Relaxed structures: Sr2AuSb

In Sr2AuSb, every Sb atom was replaced by P, As or Bi. Each began in the structure of Sr2AuSb, and the atoms and the lattice relaxed within its symmetry.

Sr2AuSb (Fm-3m), relaxed in SOGGA (VASP):
{"group": "Fm-3m", "cell": {"a": 7.741}, "sites": [["Au", "4a", 0, 0, 0], ["Sb", "4b", 0, 0, 0.5], ["Sr", "8c", 0.25, 0.25, 0.25]]}

Sr2AuSb (Fm-3m), relaxed in PBEsol+D3 (GPAW):
{"group": "Fm-3m", "cell": {"a": 7.721}, "sites": [["Au", "4a", 0, 0, 0], ["Sb", "4b", 0, 0, 0.5], ["Sr", "8c", 0.25, 0.25, 0.25]]}

Sr2AuP (Fm-3m), relaxed in PBEsol (our DFT code):
{"group": "Fm-3m", "cell": {"a": 7.409}, "sites": [["Au", "4a", 0, 0, 0], ["P", "4b", 0, 0, 0.5], ["Sr", "8c", 0.25, 0.25, 0.25]]}

Sr2AuP (Fm-3m), relaxed in SOGGA (VASP):
{"group": "Fm-3m", "cell": {"a": 7.387}, "sites": [["Au", "4a", 0, 0, 0], ["P", "4b", 0, 0, 0.5], ["Sr", "8c", 0.25, 0.25, 0.25]]}

Sr2AuP (Fm-3m), relaxed in PBEsol+D3 (GPAW):
{"group": "Fm-3m", "cell": {"a": 7.366}, "sites": [["Au", "4a", 0, 0, 0], ["P", "4b", 0, 0, 0.5], ["Sr", "8c", 0.25, 0.25, 0.25]]}

Sr2AuAs (Fm-3m), relaxed in r2SCAN (our DFT code):
{"group": "Fm-3m", "cell": {"a": 7.61}, "sites": [["As", "4b", 0, 0, 0.5], ["Au", "4a", 0, 0, 0], ["Sr", "8c", 0.25, 0.25, 0.25]]}

Sr2AuAs (Fm-3m), relaxed in PBEsol (our DFT code):
{"group": "Fm-3m", "cell": {"a": 7.508}, "sites": [["As", "4b", 0, 0, 0.5], ["Au", "4a", 0, 0, 0], ["Sr", "8c", 0.25, 0.25, 0.25]]}

Sr2AuAs (Fm-3m), relaxed in SOGGA (VASP):
{"group": "Fm-3m", "cell": {"a": 7.489}, "sites": [["As", "4b", 0, 0, 0.5], ["Au", "4a", 0, 0, 0], ["Sr", "8c", 0.25, 0.25, 0.25]]}

Sr2AuAs (Fm-3m), relaxed in PBEsol+D3 (GPAW):
{"group": "Fm-3m", "cell": {"a": 7.467}, "sites": [["As", "4b", 0, 0, 0.5], ["Au", "4a", 0, 0, 0], ["Sr", "8c", 0.25, 0.25, 0.25]]}

Sr2AuBi (Fm-3m), relaxed in r2SCAN (our DFT code):
{"group": "Fm-3m", "cell": {"a": 7.967}, "sites": [["Au", "4a", 0, 0, 0], ["Bi", "4b", 0, 0, 0.5], ["Sr", "8c", 0.25, 0.25, 0.25]]}

Sr2AuBi (Fm-3m), relaxed in SOGGA (VASP):
{"group": "Fm-3m", "cell": {"a": 7.828}, "sites": [["Au", "4a", 0, 0, 0], ["Bi", "4b", 0, 0, 0.5], ["Sr", "8c", 0.25, 0.25, 0.25]]}

Sr2AuBi (Fm-3m), relaxed in PBEsol+D3 (GPAW):
{"group": "Fm-3m", "cell": {"a": 7.813}, "sites": [["Au", "4a", 0, 0, 0], ["Bi", "4b", 0, 0, 0.5], ["Sr", "8c", 0.25, 0.25, 0.25]]}

Sr2AuBi (Fm-3m), held on the lattice of Sr2AuSb, relaxed in r2SCAN (our DFT code):
{"group": "Fm-3m", "cell": {"a": 7.882}, "sites": [["Au", "4a", 0, 0, 0], ["Bi", "4b", 0, 0, 0.5], ["Sr", "8c", 0.25, 0.25, 0.25]]}

Sr2AuBi (Fm-3m), held on the lattice of Sr2AuSb, relaxed in PBEsol (our DFT code):
{"group": "Fm-3m", "cell": {"a": 7.763}, "sites": [["Au", "4a", 0, 0, 0], ["Bi", "4b", 0, 0, 0.5], ["Sr", "8c", 0.25, 0.25, 0.25]]}

Sr2AuBi (Fm-3m), held on the lattice of Sr2AuSb, relaxed in SOGGA (VASP):
{"group": "Fm-3m", "cell": {"a": 7.741}, "sites": [["Au", "4a", 0, 0, 0], ["Bi", "4b", 0, 0, 0.5], ["Sr", "8c", 0.25, 0.25, 0.25]]}

Sr2AuBi (Fm-3m), held on the lattice of Sr2AuSb, relaxed in PBEsol+D3 (GPAW):
{"group": "Fm-3m", "cell": {"a": 7.721}, "sites": [["Au", "4a", 0, 0, 0], ["Bi", "4b", 0, 0, 0.5], ["Sr", "8c", 0.25, 0.25, 0.25]]}
